TiCrN2 (Pmm2)

TiCrN2 was built from TiWN2 (Pmm2; itself made from WN by substitution) by replacing W by Cr.

VASP relaxed the cell in PBEsol, with PBE PAW potentials (N, Ti_sv, Cr_pv), a 520 eV cutoff, Gaussian smearing of 0.1 eV. A copy was also relaxed with the machine-learned potential SevenNet-l3i5.

Computing times, on virtual CPUs of a shared Intel Xeon server
Method | k-points | One run
PBEsol (VASP) | 13×13×8 | 65 s on 1 CPU
HSE06 (VASP) | 7×8×4 | 47 min on 12 CPUs
SevenNet-l3i5 | n/a | under 1 s on 1 CPU
One run is the wall time to compute the 4-atom cell from scratch, at fixed geometry with those k-points, plus any analysis of its bands, orbitals and charges, which differs between methods.

The properties listed below are for a state with no moment on Cr. The Fermi velocity is from interpolated bands, which at times puts it 10 to 20% too low. The density of states is a broadened average over interpolated bands, and can be 20% or more from the value at the Fermi level itself.

Formation energy (eV/atom): PBEsol gives −1.257, SevenNet-l3i5 gives −1.021
Volume per atom (Å³): PBEsol gives 8.56, SevenNet-l3i5 gives 8.86
Bulk modulus (GPa): SevenNet-l3i5 gives 312
Density of states at E_F (states/eV per atom): PBEsol gives 0.19
Highest phonon at Γ (cm⁻¹): PBEsol gives 685, SevenNet-l3i5 gives 669
Mean Fermi velocity (10⁵ m/s): PBEsol gives 2.5

It has no band gap in PBEsol, and the states at the Fermi level are mainly Cr d and Ti d.

At 0 K, PBEsol finds no imaginary vibration at the zone centre.

The crystal is orthorhombic (Pmm2). Its primitive cell in extended XYZ format, in Å:
4
Lattice="2.7454 0 0 0 2.6287 0 0 0 4.7468" pbc="T T T"
N 0 0 1.619
N 1.373 0 3.904
Ti 0 1.314 4.745
Cr 1.373 1.314 2.39